Relaxed structures: SrIrCoB2

Films of SrIrCoB2 with (100) faces were cut to different thicknesses. Each has the bulk's composition, and bare surfaces. The in-plane lattice was held at the bulk's, and all atoms relaxed.

SrIrCoB2 (I-4m2), relaxed in PBEsol:
{"group": "I-4m2", "cell": {"a": 3.742, "c": 10.502}, "sites": [["B", "4e", 0, 0, 0.3278], ["Co", "2c", 0, 0.5, 0.25], ["Ir", "2d", 0, 0.5, 0.75], ["Sr", "2a", 0, 0, 0]]}

SrIrCoB2 (I-4m2), relaxed in r2SCAN+rVV10:
{"group": "I-4m2", "cell": {"a": 3.754, "c": 10.57}, "sites": [["B", "4e", 0, 0, 0.3262], ["Co", "2c", 0, 0.5, 0.25], ["Ir", "2d", 0, 0.5, 0.75], ["Sr", "2a", 0, 0, 0]]}

The (100) surface of SrIrCoB2 (I-4m2), 3.7 Å film, relaxed in r2SCAN:
10
Lattice="3.7642 0 0 0 10.6503 0 0 0 14.8706" pbc="T T F"
B 1.882 8.381 6.117
Ir 0 7.823 6.322
B 1.882 2.352 6.579
Co 0 2.774 6.837
Sr 1.882 5.297 7.172
Sr 0 10.622 7.699
Co 1.882 8.099 8.033
B 0 7.677 8.291
Ir 1.882 2.498 8.548
B 0 3.055 8.753

The (100) surface of SrIrCoB2 (I-4m2), 3.7 Å film, relaxed in PBEsol:
10
Lattice="3.7417 0 0 0 10.5012 0 0 0 14.8706" pbc="T T F"
B 1.871 8.285 6.091
Ir 0 7.698 6.286
B 1.871 2.315 6.611
Co 0 2.743 6.869
Sr 1.871 5.211 7.175
Sr 0 10.462 7.696
Co 1.871 7.994 8.002
B 0 7.566 8.26
Ir 1.871 2.448 8.585
B 0 3.035 8.78

The (100) surface of SrIrCoB2 (I-4m2), 3.7 Å film, relaxed in r2SCAN+rVV10:
10
Lattice="3.7546 0 0 0 10.5693 0 0 0 14.8706" pbc="T T F"
B 1.877 8.374 6.146
Ir 0 7.798 6.328
B 1.877 2.284 6.579
Co 0 2.721 6.822
Sr 1.877 5.247 7.055
Sr 0 10.531 7.816
Co 1.877 8.005 8.049
B 0 7.569 8.292
Ir 1.877 2.513 8.542
B 0 3.089 8.725

The (100) surface of SrIrCoB2 (I-4m2), 5.6 Å film, relaxed in r2SCAN:
15
Lattice="3.7642 0 0 0 10.6503 0 0 0 16.7412" pbc="T T F"
Sr 1.882 5.33 6.279
B 1.882 2.16 6.48
B 1.882 8.548 6.51
Co 0 2.666 6.645
Ir 0 7.93 6.606
Ir 1.882 2.899 8.371
B 0 3.649 8.371
B 0 6.996 8.371
Co 1.882 7.754 8.371
Sr 0 10.636 8.371
Co 0 2.666 10.096
Ir 0 7.93 10.135
B 1.882 8.548 10.231
B 1.882 2.16 10.261
Sr 1.882 5.33 10.462

The (100) surface of SrIrCoB2 (I-4m2), 5.6 Å film, relaxed in PBEsol:
15
Lattice="3.7417 0 0 0 10.5012 0 0 0 16.7412" pbc="T T F"
Sr 1.871 5.246 6.287
B 1.871 2.114 6.482
B 1.871 8.449 6.515
Co 0 2.637 6.645
Ir 0 7.812 6.602
Ir 1.871 2.849 8.371
B 0 3.633 8.371
B 0 6.879 8.371
Co 1.871 7.65 8.371
Sr 0 10.482 8.371
Co 0 2.637 10.096
Ir 0 7.812 10.139
B 1.871 8.449 10.226
B 1.871 2.114 10.26
Sr 1.871 5.246 10.455

The (100) surface of SrIrCoB2 (I-4m2), 5.6 Å film, relaxed in r2SCAN+rVV10:
15
Lattice="3.7546 0 0 0 10.5693 0 0 0 16.7412" pbc="T T F"
Sr 1.877 5.286 6.273
B 1.877 2.129 6.482
B 1.877 8.501 6.515
Co 0 2.644 6.645
Ir 0 7.872 6.609
Ir 1.877 2.874 8.371
B 0 3.634 8.371
B 0 6.928 8.371
Co 1.877 7.696 8.371
Sr 0 10.557 8.371
Co 0 2.644 10.096
Ir 0 7.872 10.132
B 1.877 8.501 10.226
B 1.877 2.129 10.26
Sr 1.877 5.286 10.468

The (100) surface of SrIrCoB2 (I-4m2), 7.5 Å film, relaxed in r2SCAN:
20
Lattice="3.7642 0 0 0 10.6503 0 0 0 18.6118" pbc="T T F"
Sr 1.882 5.256 6.363
B 1.882 8.484 6.416
B 1.882 2.306 6.525
Ir 0 7.846 6.548
Co 0 2.757 6.761
Sr 0 0.03 7.958
Co 1.882 7.843 8.319
B 0 7.048 8.363
Ir 1.882 2.806 8.508
B 0 3.549 8.556
Ir 0 8.131 10.104
B 1.882 8.875 10.056
B 1.882 1.723 10.248
Co 0 2.518 10.293
Sr 1.882 5.356 10.654
Co 1.882 8.082 11.851
Ir 1.882 2.521 12.064
B 0 7.631 12.087
B 0 3.159 12.196
Sr 0 10.581 12.249

The (100) surface of SrIrCoB2 (I-4m2), 7.5 Å film, relaxed in PBEsol:
20
Lattice="3.7417 0 0 0 10.5012 0 0 0 18.6118" pbc="T T F"
Sr 1.871 5.175 6.379
B 1.871 8.393 6.435
B 1.871 2.258 6.537
Ir 0 7.734 6.549
Co 0 2.721 6.771
Sr 0 0.028 7.989
Co 1.871 7.733 8.323
B 0 6.916 8.362
Ir 1.871 2.76 8.517
B 0 3.537 8.562
B 1.871 8.787 10.05
Ir 0 8.011 10.094
B 1.871 1.665 10.25
Co 0 2.482 10.289
Sr 1.871 5.279 10.623
Co 1.871 7.971 11.841
Ir 1.871 2.484 12.063
B 0 7.509 12.074
B 0 3.142 12.177
Sr 0 10.426 12.232

The (100) surface of SrIrCoB2 (I-4m2), 7.5 Å film, relaxed in r2SCAN+rVV10:
20
Lattice="3.7546 0 0 0 10.5693 0 0 0 18.6118" pbc="T T F"
Sr 1.877 5.214 6.361
B 1.877 8.441 6.429
B 1.877 2.273 6.526
Ir 0 7.791 6.553
Co 0 2.732 6.763
Sr 0 0.03 7.981
Co 1.877 7.784 8.323
B 0 6.978 8.365
Ir 1.877 2.781 8.509
B 0 3.537 8.553
Ir 0 8.065 10.103
B 1.877 8.822 10.059
B 1.877 1.693 10.247
Co 0 2.5 10.289
Sr 1.877 5.314 10.63
Co 1.877 8.016 11.849
Ir 1.877 2.507 12.059
B 0 7.558 12.086
B 0 3.156 12.183
Sr 0 10.499 12.251
